Ag2Sn3Se8 (C2/m)

The starting structure is a calculated one from the Alexandria database (agm003354684).

How was it computed?
Structure relaxed by r2SCAN in our DFT code. Relaxed separately: PBEsol (our DFT code), the machine-learned potential PET-MAD-S 1.6 and r2SCAN+rVV10 (our DFT code).

Computing times, on virtual CPUs of a shared AMD EPYC server
Method | k-points | One run
r2SCAN (our DFT code) | 4×4×4 | 2.1 min on 1 CPU
r2SCAN (VASP) | 4×4×4 | not given
PBEsol (our DFT code) | 4×4×4 | 69 s on 1 CPU
r2SCAN+rVV10 (our DFT code) | 4×4×4 | 54 s on 1 CPU
HSE06 (our DFT code) | 3×3×3 | 87 s on 2 CPUs
HISS (our DFT code) | 3×3×3 | 90 s on 2 CPUs
PET-MAD-S 1.6 | n/a | under 1 s on 1 CPU
One run is the wall time to compute the 13-atom cell from scratch, at fixed geometry with those k-points, plus any analysis of its bands, orbitals and charges, which differs between methods. Semilocal runs correct the energies, forces and stresses of HSE06 (our DFT code) and HISS (our DFT code) for a coarse k-mesh, and a single run's time leaves them out.

What does the calculation predict?
Property | r2SCAN | PBEsol | PET-MAD-S 1.6 | r2SCAN+rVV10
Formation energy (eV/atom) | −0.244 | −0.185 | −0.229 | −0.249
Volume per atom (Å³) | 26.19 | 25.24 | 26.37 | 25.59
Bulk modulus (GPa) | n/a | 47 | 41 | n/a
Shear modulus (GPa) | n/a | 14 | 15 | n/a
Debye temperature from elasticity (K) | n/a | 170 | 181 | n/a
Highest TO phonon at Γ (cm⁻¹) | n/a | 220 | 233 | n/a

It has no band gap in r2SCAN. It has none in HSE06 or HISS either.

What is known of its stability?
At 0 K, PBEsol finds no imaginary vibration at the zone centre.

Where are the atoms?
The crystal is monoclinic (C2/m). Its primitive cell in fractional coordinates:
a, b, c = 7.546, 7.546, 6.943 Å; α, β, γ = 97.67°, 97.67°, 60.64°
Se 0.1178 0.1178 0.3565
Se 0.8822 0.8822 0.6435
Se 0.3823 0.3823 0.6193
Se 0.6177 0.6177 0.3807
Se 0.8974 0.3612 0.8557
Se 0.1026 0.6388 0.1443
Se 0.6388 0.1026 0.1443
Se 0.3612 0.8974 0.8557
Ag 0.2838 0.2838 0.9388
Ag 0.7162 0.7162 0.0612
Sn 0 0 0
Sn 0.7464 0.2536 0.5
Sn 0.2536 0.7464 0.5

Ag has 5 Se at 2.64 to 2.73 Å; Sn has 6 Se at 2.64 to 2.77 Å.